Relaxed structures: Pb2Ti2P3F3

In Pb2Ti2P3F3, one P atom in 9 (site 1 of 2) was replaced by C or Si. All runs used one cell of 30 atoms, in which the atoms and the lattice relaxed.

Pb2Ti2P3F3 (P2/m), relaxed in PBEsol (Quantum ESPRESSO):
{"group": "P2/m", "cell": {"a": 3.916, "b": 8.926, "c": 4.951, "beta": 90.01}, "sites": [["F", "1c", 0, 0, 0.5], ["F", "2l", 0.5, 0.2023, 0.5], ["P", "1f", 0, 0.5, 0.5], ["P", "2i", 0, 0.2346, 0], ["Pb", "1d", 0.5, 0, 0], ["Pb", "1e", 0.5, 0.5, 0], ["Ti", "2k", 0, 0.2355, 0.5]]}

C substituting for P (site 1 of 2) in Pb2Ti2P3F3 (P2/m), 1 in 9, relaxed in PBEsol (Quantum ESPRESSO):
30
Lattice="4.9183 0 3.9152 0 8.844 0 -4.8954 0 7.802" pbc="T T T"
C 0.004 1.924 1.804
Ti 1.974 2.038 1.819
P 0.004 6.878 1.804
F 2.406 0.042 1.966
Pb 0.038 4.427 3.72
Pb 0.063 0.081 3.787
F 2.463 1.925 3.762
F 2.463 6.938 3.762
F 2.52 0.042 5.558
Ti -2.444 1.96 5.705
Ti 2.951 2.038 5.705
P -0.026 2.241 5.729
P -2.444 4.368 5.705
Ti -2.444 6.667 5.705
Ti 2.44 6.748 5.727
P 0.036 6.79 5.714
F -2.444 8.808 5.705
P 2.646 4.386 5.857
F 2.588 1.639 7.616
Pb 0.015 0.132 7.663
F -2.558 1.639 7.709
Pb 0.015 4.46 7.663
F -2.441 7.063 7.652
F 2.471 7.063 7.674
P -2.617 4.386 9.469
P 0.056 2.241 9.597
Ti -2.41 6.748 9.598
P -0.006 6.79 9.612
Pb -0.033 0.081 11.539
Pb -0.008 4.427 11.606

Si substituting for P (site 1 of 2) in Pb2Ti2P3F3 (P2/m), 1 in 9, relaxed in PBEsol (Quantum ESPRESSO):
30
Lattice="4.8978 0 3.9594 0 8.9118 0 -4.9034 0 7.926" pbc="T T T"
Si -0.001 2.785 1.83
P 2.104 4.287 1.785
P -0.001 6.894 1.83
Pb -0.013 0.034 3.828
F 2.448 1.56 3.81
F 2.448 6.966 3.81
Pb 0.06 4.666 4.053
Ti 2.371 1.924 5.794
Ti -2.453 2.058 5.793
P 0.026 2.276 5.791
P 2.793 4.287 5.834
P -2.453 4.435 5.793
Ti 2.532 6.664 5.798
Ti -2.453 6.779 5.793
P 0.033 6.974 5.806
F -2.453 8.898 5.793
F 2.538 8.858 5.839
Pb -0.004 0.049 7.773
F -2.45 1.678 7.755
F 2.443 1.678 7.791
Pb -0.004 4.543 7.773
F -2.478 6.994 7.771
F 2.471 6.994 7.775
Ti -2.54 6.664 9.748
P -0.04 6.974 9.739
F -2.545 8.858 9.707
Ti -2.378 1.924 9.752
P -0.033 2.276 9.755
Pb -0.067 4.666 11.492
Pb 0.005 0.034 11.718
